Relaxed structures: CoCu3

A uniaxial stress strained CoCu3 along [100]. Positive strain is tensile. Indices refer to the conventional cell of the ordered crystal (Cmmm). On the cubic axes of the simpler crystal in which Co and Cu aren't told apart, [100] is of the type <110>. The atoms and the rest of the lattice relaxed, so that the only stress is the imposed one.

CoCu3 (Cmmm), +1% uniaxial strain along [100], spin-polarized, relaxed in PBEsol (GPAW):
{"group": "Cmmm", "cell": {"a": 5.104, "b": 7.142, "c": 2.454}, "sites": [["Co", "2b", 0, 0.5, 0], ["Cu", "2a", 0, 0, 0], ["Cu", "4f", 0.25, 0.25, 0.5]]}

CoCu3 (Cmmm), +2% uniaxial strain along [100], spin-polarized, relaxed in PBEsol (GPAW):
{"group": "Cmmm", "cell": {"a": 5.154, "b": 7.09, "c": 2.456}, "sites": [["Co", "2b", 0, 0.5, 0], ["Cu", "2a", 0, 0, 0], ["Cu", "4f", 0.25, 0.25, 0.5]]}

CoCu3 (Cmmm), +3% uniaxial strain along [100], spin-polarized, relaxed in PBEsol (GPAW):
{"group": "Cmmm", "cell": {"a": 5.205, "b": 7.037, "c": 2.458}, "sites": [["Co", "2b", 0, 0.5, 0], ["Cu", "2a", 0, 0, 0], ["Cu", "4f", 0.25, 0.25, 0.5]]}

CoCu3 (Cmmm), +3% uniaxial strain along [100], other dimensions held, spin-polarized, relaxed in PBEsol (GPAW):
{"group": "Cmmm", "cell": {"a": 5.205, "b": 7.193, "c": 2.452}, "sites": [["Co", "2b", 0, 0.5, 0], ["Cu", "2a", 0, 0, 0], ["Cu", "4f", 0.25, 0.25, 0.5]]}
